Tetragonal Ti2TaNi2Al5 from first principles

The starting structure is a calculated one from the Alexandria database (agm005130777).

Our DFT code relaxed the cell in r2SCAN, with our DFT code's soft PAW datasets, plane waves to 500 eV, Gaussian smearing of 0.1 eV. That geometry also served for the hybrid HSE06 (our DFT code). A copy was also relaxed with PBEsol (our DFT code).

Computing times, on virtual CPUs of a shared AMD EPYC server
Method | k-points | One run
r2SCAN (our DFT code) | 4×4×8 | 69 s on 2 CPUs
r2SCAN (VASP) | 4×4×8 | not given
PBEsol (our DFT code) | 4×4×8 | 66 s on 1 CPU
r2SCAN (our DFT code, second run) | 4×4×8 | 87 s on 1 CPU
HSE06 (our DFT code) | 4×4×8 | 2.4 min on 8 CPUs
HSE12s (our DFT code) | 4×4×8 | 2.1 min on 8 CPUs
One run is the wall time to compute the 20-atom cell from scratch, at fixed geometry with those k-points, plus any analysis of its bands, orbitals and charges, which differs between methods.

The properties listed below are for a state with no moment on Ni. HSE06 tends to make a metal's bands too wide and its moments too large, so a GGA is often nearer to measurement. The density of states is a broadened average over interpolated bands, and can be 20% or more from the value at the Fermi level itself.

The crystal is tetragonal (P4/mbm). Its primitive cell in fractional coordinates:
a, b, c = 8.644, 8.644, 3.924 Å; α, β, γ = 90°, 90°, 90°
Al 0 0.5 0.5
Al 0.5 0 0.5
Al 0.0698 0.21 0.5
Al 0.9302 0.79 0.5
Al 0.79 0.0698 0.5
Al 0.21 0.9302 0.5
Al 0.5698 0.29 0.5
Al 0.4302 0.71 0.5
Al 0.29 0.4302 0.5
Al 0.71 0.5698 0.5
Ti 0.1769 0.6769 0
Ti 0.8231 0.3231 0
Ti 0.3231 0.1769 0
Ti 0.6769 0.8231 0
Ni 0.3806 0.8806 0
Ni 0.6194 0.1194 0
Ni 0.1194 0.3806 0
Ni 0.8806 0.6194 0
Ta 0 0 0
Ta 0.5 0.5 0

Property | r2SCAN | HSE06 | PBEsol
Formation energy (eV/atom) | −0.461 | n/a | −0.424
Volume per atom (Å³) | 14.66 | n/a | 14.54
Bulk modulus (GPa) | n/a | n/a | 147
Density of states within 0.4 eV of E_F (states/eV per atom) | 0.59 | 0.46 | 0.63
Shear modulus (GPa) | n/a | n/a | 80

It has no band gap in r2SCAN. It has none in HSE06 or HSE12s either. The force field EAM disagrees on the shear modulus, giving 23 GPa.

At 0 K, PBEsol finds no imaginary vibration at the zone centre.